Relaxed structures: Y3PS2

The P and S atoms of Y3PS2 were arranged in different patterns on the sites that they share. All patterns used one cell of 12 atoms with 6 of these sites, and the atoms and the lattice relaxed.

Y3PS2 (C2/m), Immm order, relaxed in r2SCAN (VASP):
{"group": "C2/m", "cell": {"a": 6.823, "b": 11.866, "c": 3.945, "beta": 125.3}, "sites": [["P", "2d", 0, 0.5, 0.5], ["S", "4h", 0, 0.1679, 0.5], ["Y", "2a", 0, 0, 0], ["Y", "4g", 0, 0.3388, 0]]}

Y3PS2 (C2/m), Immm order, relaxed in PBEsol (VASP):
{"group": "C2/m", "cell": {"a": 6.742, "b": 11.706, "c": 3.898, "beta": 125.3}, "sites": [["P", "2d", 0, 0.5, 0.5], ["S", "4h", 0, 0.1676, 0.5], ["Y", "2a", 0, 0, 0], ["Y", "4g", 0, 0.3371, 0]]}

Y3PS2 (C2/c), relaxed in PBEsol (VASP):
{"group": "C2/c", "cell": {"a": 6.745, "b": 11.694, "c": 6.756, "beta": 109.54}, "sites": [["P", "4e", 0, 0.4155, 0.25], ["S", "4e", 0, 0.0834, 0.25], ["S", "4e", 0, 0.2493, 0.75], ["Y", "4d", 0.25, 0.25, 0.5], ["Y", "8f", 0.2442, 0.4187, 0.0007]]}

Y3PS2 (C2/m), C2/m order, relaxed in PBEsol (VASP):
{"group": "C2/m", "cell": {"a": 6.745, "b": 11.697, "c": 6.757, "beta": 109.46}, "sites": [["P", "4g", 0, 0.3333, 0], ["S", "2a", 0, 0, 0], ["S", "2d", 0, 0.5, 0.5], ["S", "4h", 0, 0.1658, 0.5], ["Y", "4i", 0.2439, 0.5, 0.2449], ["Y", "8j", 0.2497, 0.3313, 0.7554]]}
